Cubic ZnCu7 from first principles

ZnCu7 was derived from AgCu7 (Fm-3m) by replacing Ag by Zn.

The geometry is from r2SCAN (our DFT code, 500 eV cutoff) under symmetry constraints. Values from PBEsol (our DFT code) follow a separate relaxation.

Computing times, on virtual CPUs of a shared AMD EPYC server
Method | k-points | One run
r2SCAN (our DFT code) | 9×9×9 | 26 s on 1 CPU
PBEsol (our DFT code) | 9×9×9 | 14 s on 1 CPU
MS2 (GPAW) | 9×9×9 | not given
HLE17 (VASP) | 9×9×9 | not given
HSE06 (our DFT code) | 7×7×7 | 42 s on 6 CPUs
HSE03+SOC (our DFT code) | 7×7×7 | 89 s on 16 CPUs
One run is the wall time to compute the 8-atom cell from scratch, at fixed geometry with those k-points, plus any analysis of its bands, orbitals and charges, which differs between methods.

The resistivity is only the part that phonons cause in a perfect, ordered crystal, by the Boltzmann equation with harmonic phonons and no thermal expansion. In tests, half of 74 compounds measured 1.1 to 2 times r2SCAN's value, or 1.2 to 2.1 times PBEsol's, in part from their defects. A quarter measured more, carbides often several times as much, and a few about a third less than was computed.

data_ZnCu7
_symmetry_space_group_name_H-M 'Fm-3m'
_symmetry_Int_Tables_number 225
_cell_length_a 7.201
_cell_length_b 7.201
_cell_length_c 7.201
_cell_angle_alpha 90
_cell_angle_beta 90
_cell_angle_gamma 90
loop_
_atom_site_label
_atom_site_fract_x
_atom_site_fract_y
_atom_site_fract_z
Cu1 0 0 0
Cu2 0 0.25 0.25
Zn1 0 0 0.5

At 0 K, r2SCAN finds no imaginary vibration in a supercell of 64 atoms.

Formation energy (eV/atom): r2SCAN gives −0.035, PBEsol gives −0.036
Volume per atom (Å³): r2SCAN gives 11.67, PBEsol gives 11.54
Resistivity from phonons at 300 K (mean over directions), in μΩ cm: r2SCAN gives 2.64, PBEsol gives 2.62
Bulk modulus (GPa): PBEsol gives 160

It has no band gap in r2SCAN, and the states at the Fermi level are mainly Cu s, Cu d and Cu p. It has none in HSE06 or HSE03+SOC either. The tight-binding model GFN1-xTB disagrees on the volume per atom, giving 14.37 Å³.